Relaxed structures: CaPt2

One point defect at a time was put into CaPt2: Ca vacancy; Pt vacancy; B interstitial. The perfect cell has 24 atoms. Its lattice was held, and the atoms relaxed.

A neutral Ca vacancy in CaPt2 (Fd-3m), 24-atom cell, relaxed in PBE (VASP):
{"group": "P-43m", "cell": {"a": 7.71}, "sites": [["Ca", "3c", 0, 0.5, 0.5], ["Ca", "4e", 0.2245, 0.2245, 0.7755], ["Pt", "4e", 0.3765, 0.3765, 0.3765], ["Pt", "12i", 0.1286, 0.1286, 0.38]]}

A neutral Pt vacancy in CaPt2 (Fd-3m), 24-atom cell, relaxed in PBE (VASP):
{"group": "R-3m", "cell": {"a": 10.904, "c": 13.355}, "sites": [["Ca", "6c", 0, 0, 0.1234], ["Ca", "18h", 0.0017, 0.5008, 0.1248], ["Pt", "9d", 0, 0.5, 0.5], ["Pt", "18f", 0, 0.2525, 0], ["Pt", "18h", 0.0815, 0.163, 0.6682]]}

A neutral B interstitial in CaPt2 (Fd-3m), 24-atom cell, relaxed in PBE (VASP):
25
Lattice="7.7104 0 0 0 -7.7104 0 0 0 -7.7104" pbc="T T T"
Ca 3.694 -7.61 -7.61
Pt 0.904 -6.755 -6.755
Pt 2.839 -4.82 -6.756
Pt 4.732 -2.895 -6.763
Pt 6.69 -0.937 -6.763
Ca 5.778 -5.808 -5.808
Ca 1.892 -1.984 -5.808
Pt 6.722 -2.928 -5.043
Pt 0.962 -4.877 -4.877
Pt 2.839 -6.756 -4.82
Pt 4.757 -0.963 -4.837
Ca 3.926 -3.842 -3.842
Ca 7.637 -0.132 -3.843
B 6.87 -3.079 -3.079
Pt 4.732 -6.763 -2.895
Pt 6.722 -5.043 -2.928
Pt 1.125 -2.927 -2.927
Pt 2.847 -0.938 -2.896
Ca 1.892 -5.808 -1.984
Ca 5.446 -1.651 -1.651
Pt 4.757 -4.837 -0.963
Pt 0.921 -0.962 -0.962
Pt 6.69 -6.763 -0.937
Pt 2.847 -2.896 -0.938
Ca 7.637 -3.843 -0.132
